Orthorhombic BaNiZn from first principles

The starting structure is that of EuPdZn (P21/m), with Pd replaced by Ni, and Eu replaced by Ba.

VASP relaxed the atoms and the lattice in PBE, with PBE PAW potentials (Ni_pv, Zn, Ba_sv_GW), a 520 eV cutoff, Gaussian smearing of 0.1 eV and 4×6×3 k-points along the computed cell's own vectors. The spins are collinear and spin–orbit coupling is left out, so no moment has an orbital part. An atom's moment is the part within a sphere round it, so the atoms' moments needn't add up to the cell's.

Computing times, on virtual CPUs of a shared Intel Xeon server
Method | k-points | Work | Runs | Total CPU time
PBE (VASP) | 4×6×3 | 1 cell of 12 atoms, relaxed | 9 | 16 h
A total includes any relaxation, mostly from another method's geometry, and further runs for band edges, spin states, other properties or references, whose cells and meshes can differ.

The atoms moved far, or the cell changed much in shape, as it relaxed. So its bonds may not be those of the starting structure. The PBE formation energy is against the pure elements, each relaxed by the same method, and has no fitted corrections. In a test on known compounds, such values lay typically 0.05 eV per atom from measured enthalpies, and over 0.18 in one case of ten. It doesn't show whether the crystal is stable against other compounds.

The crystal is orthorhombic, Pnma (No. 62), with a = 7.416 Å, b = 4.223 Å, c = 9.331 Å. These and the sites are of the conventional cell, and the computed one has 12 atoms.

Element | Site | Position | Spin moment in PBE (μB)
Ni | 4c | 0.2066, 3/4, 0.0845 | 0.00
Zn | 4c | 0.1231, 1/4, 0.9647 | 0.00
Ba | 4c | 0.0349, 1/4, 0.3143 | 0.00

Net spin moment of the 12-atom cell: PBE gives 0.00 μB
Formation energy: PBE gives −0.089 eV/atom
Volume: PBE gives 24.35 Å³ per atom

In PBE the state given has no atom with a moment of 0.1 μB or more, and no gap or one of under 0.1 eV. Its spins started with sizes of 1.5 μB on Ni. The crystal was first relaxed from a start with parallel spins, and two other patterns of signs were then tried at that geometry. Both ended with much the same moments as the first. An order that wasn't tried may lie lower. The relaxation kept the symmetry of the atoms and their starting spins. Any distortions of under 0.02 Å were then averaged out. The crystal started in the space group P21/m and ended in Pnma.